Crystal record: Al7P4As3 (R3m)

The starting structure is that of AlP (F-43m), with 3/7 of the P replaced by As in one ordered arrangement.

How was it computed?
The geometry is from PBE (VASP, 450 eV cutoff) under symmetry constraints. Values from the machine-learned potential SevenNet-l3i5 follow a separate relaxation.

Computing times, on virtual CPUs of a shared server
Method | k-points | One run
PBE (VASP) | 7×7×7 | 3.4 min on 2 CPUs
r2SCAN+D3(BJ) (VASP) | 7×7×7 | 33 min on 2 CPUs
SevenNet-l3i5 | n/a | under 1 s on 1 CPU
One run is the wall time to compute the 14-atom cell from scratch, at fixed geometry with those k-points, plus any analysis of its bands, orbitals and charges, which differs between methods.

The formation energy's elemental references include orthorhombic P.

Where are the atoms?
The crystal is trigonal (R3m). Its primitive cell in POSCAR format:
Al7P4As3
1.0
-3.9606 0 0
1.9803 -3.4299 0
1.9803 1.1433 22.6408
Al P As
7 4 3
Direct
0.0009 0.0005 0.0014
0.5689 0.2845 0.8534
0.1429 0.5714 0.7143
0.7168 0.8584 0.5752
0.2848 0.1424 0.4272
0.8589 0.4294 0.2883
0.4269 0.7134 0.1403
0.2132 0.6066 0.8198
0.7871 0.8935 0.6806
0.9291 0.4646 0.3937
0.0712 0.0356 0.1067
0.6418 0.3209 0.9628
0.3578 0.1789 0.5366
0.4998 0.7499 0.2497

What is known of its stability?
At 0 K, SevenNet-l3i5 finds no imaginary vibration in a supercell of 56 atoms.

What does the calculation predict?
Method | Formation energy (eV/atom) | Bulk modulus (GPa)
PBE | −0.560 | n/a
SevenNet-l3i5 | −0.582 | 79